Relaxed structures from a DFT study of Sn on B's site in BN (F-43m)

They can include metastable forms, forms that only their symmetry keeps from distorting, and reference structures, such as a clean host or a free molecule. Many lattices were held, and may come from another functional.

A supercell with the defect (31 B, 32 N and 1 Sn atoms, charge +1), relaxed in r2SCAN:
64
Lattice="0 7.2267 0 -7.2267 0 0 0 0 7.2267" pbc="T T T"
B -3.613 0 0
Sn 0 0 0
B -5.358 1.868 0.022
B -3.613 3.613 0
B 0 3.613 0
B -1.869 5.358 0.022
N -2.711 0.902 0.902
N -4.486 2.741 0.908
N -0.902 2.711 0.902
N -6.325 4.516 0.902
N -2.741 4.486 0.908
N -4.516 6.325 0.902
N -6.142 1.085 1.085
N -1.085 6.142 1.085
B -3.604 1.815 1.816
B -5.411 3.623 1.816
B -1.816 3.604 1.816
B -3.623 5.411 1.816
B -5.358 0.022 1.869
B -7.205 1.868 1.869
B -0.022 5.358 1.869
B -1.869 7.205 1.869
N -4.486 0.907 2.741
N -0.902 0.902 2.711
N -6.319 2.741 2.741
N -2.71 2.71 2.71
N -4.517 4.516 2.71
N -0.908 4.486 2.741
N -6.325 6.325 2.711
N -2.741 6.319 2.741
B -3.613 0 3.613
B 0 0 3.613
B -5.411 1.815 3.623
B -1.816 1.815 3.604
B -3.613 3.613 3.613
B 0 3.613 3.613
B -5.411 5.411 3.604
B -1.816 5.411 3.623
N -6.325 0.902 4.516
N -2.741 0.907 4.486
N -4.517 2.71 4.516
N -0.908 2.741 4.486
N -6.319 4.486 4.486
N -2.71 4.516 4.516
N -4.486 6.319 4.486
N -0.902 6.325 4.516
B -1.869 0.022 5.358
B -3.623 1.816 5.411
B -0.022 1.868 5.358
B -5.411 3.604 5.411
B -1.816 3.623 5.411
B -7.205 5.358 5.358
B -3.604 5.411 5.411
B -5.358 7.205 5.358
N -1.085 1.085 6.142
N -6.142 6.142 6.142
N -4.516 0.902 6.325
N -6.325 2.711 6.325
N -2.741 2.741 6.319
N -4.486 4.486 6.319
N -0.902 4.516 6.325
N -2.711 6.325 6.325
B -1.869 1.868 7.205
B -5.358 5.358 7.205

A supercell with the defect (107 B, 108 N and 1 Sn atoms, charge +1), relaxed in r2SCAN:
216
Lattice="0 10.84 0 -10.84 0 0 0 0 10.84" pbc="T T T"
B -7.214 0 0
B -3.626 0 0
Sn 0 0 0
B -5.42 1.812 0
B -8.962 1.878 0.021
B -7.204 3.636 0.002
B 0 3.626 0
B -9.028 5.42 0
B -5.42 5.42 0
B -1.812 5.42 0
B -3.636 7.204 0.002
B 0 7.214 0
B -5.42 9.028 0
B -1.878 8.962 0.022
N -6.32 0.906 0.906
N -2.716 0.902 0.902
N -4.521 2.715 0.906
N -0.902 2.716 0.902
N -8.085 2.755 0.91
N -9.934 4.52 0.906
N -6.314 4.526 0.906
N -2.715 4.521 0.906
N -8.125 6.319 0.906
N -4.526 6.314 0.906
N -0.906 6.32 0.906
N -9.938 8.124 0.902
N -6.32 8.125 0.906
N -2.755 8.085 0.91
N -8.124 9.938 0.902
N -4.52 9.934 0.906
N -9.75 1.09 1.089
N -1.09 9.75 1.09
B -5.42 0 1.812
B -7.201 1.82 1.82
B -3.622 1.813 1.813
B -9.02 3.639 1.82
B -5.417 3.62 1.811
B -1.813 3.622 1.813
B -7.22 5.423 1.811
B -3.619 5.417 1.811
B 0 5.42 1.812
B -9.027 7.218 1.813
B -5.423 7.221 1.811
B -1.82 7.201 1.82
B -7.218 9.027 1.813
B -3.639 9.02 1.82
B -8.962 0.022 1.878
B -10.818 1.878 1.878
B -0.022 8.962 1.878
B -1.878 10.818 1.878
N -4.521 0.905 2.715
N -0.902 0.902 2.716
N -6.315 2.717 2.718
N -2.712 2.712 2.712
N -8.123 4.525 2.718
N -4.517 4.517 2.713
N -0.906 4.521 2.715
N -9.935 6.319 2.715
N -6.323 6.323 2.713
N -2.718 6.314 2.718
N -8.128 8.128 2.712
N -4.526 8.122 2.718
N -9.938 9.938 2.716
N -6.32 9.935 2.715
N -8.085 0.91 2.755
N -9.93 2.755 2.755
N -0.91 8.085 2.755
N -2.755 9.93 2.755
B -7.204 0.002 3.636
B 0 0 3.626
B -9.02 1.82 3.639
B -5.417 1.811 3.619
B -1.813 1.813 3.622
B -10.838 3.636 3.636
B -7.221 3.619 3.619
B -3.616 3.616 3.616
B -9.029 5.423 3.619
B -5.42 5.42 3.616
B -1.811 5.417 3.619
B -7.224 7.224 3.616
B -3.619 7.221 3.619
B -0.002 7.204 3.636
B -9.027 9.027 3.622
B -5.423 9.029 3.619
B -1.82 9.02 3.639
B -3.636 10.838 3.636
N -9.934 0.906 4.52
N -6.314 0.905 4.526
N -2.715 0.905 4.521
N -8.123 2.717 4.526
N -4.517 2.713 4.517
N -0.906 2.715 4.521
N -9.935 4.526 4.526
N -6.321 4.519 4.519
N -2.713 4.517 4.517
N -8.127 6.323 4.517
N -4.519 6.321 4.519
N -0.906 6.314 4.526
N -9.935 8.125 4.521
N -6.323 8.127 4.517
N -2.718 8.122 4.526
N -8.125 9.935 4.521
N -4.526 9.934 4.526
N -0.906 9.934 4.52
B -9.028 0 5.42
B -5.42 0 5.42
B -1.812 0 5.42
B -7.22 1.811 5.423
B -3.619 1.811 5.417
B 0 1.812 5.42
B -9.029 3.62 5.423
B -5.42 3.616 5.42
B -1.811 3.62 5.417
B -7.224 5.42 5.42
B -3.616 5.42 5.42
B 0 5.42 5.42
B -9.029 7.221 5.417
B -5.42 7.224 5.42
B -1.811 7.221 5.423
B -7.22 9.029 5.417
B -3.619 9.029 5.423
B 0 9.028 5.42
N -8.125 0.905 6.319
N -4.526 0.905 6.314
N -0.906 0.906 6.32
N -9.935 2.715 6.319
N -6.323 2.713 6.323
N -2.718 2.717 6.315
N -8.127 4.517 6.323
N -4.519 4.519 6.321
N -0.906 4.526 6.314
N -9.935 6.314 6.314
N -6.321 6.321 6.321
N -2.713 6.323 6.323
N -8.123 8.122 6.315
N -4.517 8.127 6.323
N -0.906 8.125 6.32
N -9.934 9.934 6.32
N -6.314 9.935 6.314
N -2.715 9.935 6.32
B -3.636 0.002 7.204
B 0 0 7.214
B -9.026 1.814 7.217
B -5.423 1.811 7.22
B -1.82 1.82 7.201
B -7.223 3.617 7.223
B -3.619 3.619 7.221
B -0.002 3.636 7.204
B -9.029 5.417 7.22
B -5.42 5.42 7.224
B -1.811 5.423 7.22
B -10.838 7.204 7.204
B -7.221 7.221 7.221
B -3.616 7.224 7.224
B -9.02 9.02 7.201
B -5.417 9.029 7.22
B -1.813 9.027 7.218
B -7.204 10.838 7.204
N -9.938 0.902 8.124
N -6.319 0.905 8.125
N -2.755 0.91 8.085
N -8.128 2.712 8.128
N -4.526 2.717 8.123
N -0.91 2.755 8.085
N -9.935 4.521 8.125
N -6.323 4.517 8.127
N -2.718 4.525 8.123
N -8.123 6.314 8.123
N -4.517 6.323 8.127
N -0.906 6.319 8.125
N -9.93 8.085 8.085
N -6.315 8.122 8.123
N -2.712 8.128 8.128
N -8.085 9.93 8.085
N -4.521 9.935 8.125
N -0.902 9.938 8.124
B -5.42 0 9.028
B -1.878 0.022 8.962
B -7.217 1.814 9.026
B -3.639 1.82 9.02
B -0.021 1.878 8.962
B -9.026 3.623 9.026
B -5.423 3.62 9.029
B -1.82 3.639 9.02
B -7.22 5.417 9.029
B -3.619 5.423 9.029
B 0 5.42 9.028
B -9.02 7.201 9.02
B -5.417 7.221 9.029
B -1.813 7.218 9.027
B -10.818 8.962 8.962
B -7.201 9.02 9.02
B -3.622 9.027 9.027
B -8.962 10.819 8.962
N -1.089 1.09 9.75
N -9.75 9.751 9.75
N -8.124 0.902 9.938
N -4.52 0.906 9.934
N -9.938 2.716 9.938
N -6.319 2.715 9.935
N -2.755 2.755 9.93
N -8.125 4.521 9.935
N -4.526 4.526 9.935
N -0.906 4.52 9.934
N -9.934 6.32 9.934
N -6.314 6.314 9.935
N -2.715 6.319 9.935
N -8.085 8.085 9.93
N -4.521 8.125 9.935
N -0.902 8.124 9.938
N -6.32 9.934 9.934
N -2.716 9.938 9.938
B -1.878 1.878 10.818
B -3.636 3.636 10.838
B -7.204 7.204 10.838
B -8.962 8.962 10.818

A supercell with the defect (31 B, 32 N and 1 Sn atoms, charge +1), relaxed in HSE06 with r2SCAN's correction to the forces for the k-mesh:
64
Lattice="0 7.1949 0 -7.1949 0 0 0 0 7.1949" pbc="T T T"
B -5.334 1.861 0.02
B -1.859 5.336 0.02
N -2.7 0.897 0.899
N -4.467 2.728 0.905
N -0.899 2.698 0.899
N -6.298 4.495 0.899
N -2.73 4.465 0.905
N -4.497 6.296 0.899
N -6.116 1.079 1.081
N -1.081 6.114 1.081
B -3.587 1.808 1.807
B -5.386 3.607 1.807
B -1.807 3.589 1.807
B -3.606 5.388 1.807
B -5.334 0.021 1.859
B -7.173 1.861 1.859
B -0.02 5.336 1.859
B -1.859 7.175 1.859
N -4.467 0.903 2.73
N -0.899 0.897 2.7
N -6.292 2.728 2.73
N -2.699 2.697 2.699
N -4.497 4.496 2.699
N -0.905 4.465 2.73
N -6.298 6.296 2.7
N -2.73 6.29 2.73
B -7.194 0.001 3.597
B -3.596 0.001 3.596
B -5.386 1.808 3.606
B -1.807 1.808 3.587
B -7.194 3.598 3.596
B -3.596 3.598 3.596
B -5.386 5.388 3.587
B -1.807 5.388 3.606
N -6.298 0.897 4.497
N -2.73 0.903 4.467
N -4.497 2.697 4.497
N -0.905 2.728 4.467
N -6.292 4.465 4.467
N -2.699 4.496 4.497
N -4.467 6.29 4.467
N -0.899 6.296 4.497
B -1.859 0.021 5.334
B -0.02 1.861 5.334
B -7.173 5.336 5.334
B -5.334 7.175 5.334
B -3.606 1.808 5.386
B -5.386 3.589 5.386
B -1.807 3.607 5.386
B -3.587 5.388 5.386
N -1.081 1.079 6.116
N -6.116 6.114 6.116
N -4.497 0.897 6.298
N -6.298 2.698 6.298
N -2.73 2.728 6.292
N -4.467 4.465 6.292
N -0.899 4.495 6.298
N -2.7 6.296 6.298
Sn -7.194 0.001 7.194
B -3.597 0.001 7.194
B -1.859 1.861 7.173
B -7.194 3.598 7.194
B -3.596 3.598 7.194
B -5.334 5.336 7.173

A supercell with the defect (31 B, 32 N and 1 Sn atoms, charge +1), relaxed in PBEsol with r2SCAN's correction to the forces for the k-mesh:
64
Lattice="0 7.2134 0 -7.2134 0 0 0 0 7.2134" pbc="T T T"
Sn 0.001 0.001 -0.001
B -5.348 1.866 0.018
B -1.864 5.35 0.018
N -2.707 0.899 0.901
N -4.479 2.735 0.907
N -0.901 2.704 0.901
N -6.314 4.507 0.901
N -2.737 4.476 0.908
N -4.509 6.312 0.901
N -6.129 1.084 1.086
N -1.087 6.127 1.087
B -3.597 1.813 1.811
B -5.4 3.617 1.811
B -1.811 3.599 1.811
B -3.615 5.402 1.811
B -5.348 0.02 1.864
B -7.193 1.866 1.864
B -0.018 5.35 1.864
B -1.864 7.195 1.864
N -4.478 0.905 2.737
N -0.901 0.899 2.707
N -6.308 2.735 2.737
N -2.706 2.704 2.706
N -4.509 4.507 2.706
N -0.908 4.476 2.737
N -6.314 6.312 2.707
N -2.737 6.306 2.737
B -7.212 0.001 3.606
B -3.606 0.001 3.606
B -5.4 1.813 3.614
B -1.811 1.813 3.597
B -7.212 3.608 3.606
B -3.606 3.608 3.606
B -5.4 5.402 3.597
B -1.811 5.402 3.615
N -6.314 0.899 4.509
N -2.737 0.905 4.478
N -4.509 2.704 4.509
N -0.907 2.735 4.479
N -6.308 4.476 4.478
N -2.706 4.507 4.509
N -4.478 6.306 4.479
N -0.901 6.312 4.509
B -1.864 0.02 5.348
B -0.018 1.866 5.348
B -7.193 5.35 5.348
B -5.348 7.196 5.348
B -3.614 1.813 5.4
B -5.4 3.599 5.4
B -1.811 3.617 5.4
B -3.597 5.402 5.4
N -1.086 1.084 6.129
N -6.129 6.128 6.129
N -4.509 0.899 6.314
N -6.314 2.705 6.314
N -2.737 2.735 6.308
N -4.478 4.476 6.308
N -0.901 4.507 6.314
N -2.707 6.312 6.314
B -3.606 0.001 7.212
B -1.864 1.866 7.193
B -7.212 3.608 7.212
B -3.606 3.608 7.212
B -5.348 5.35 7.193
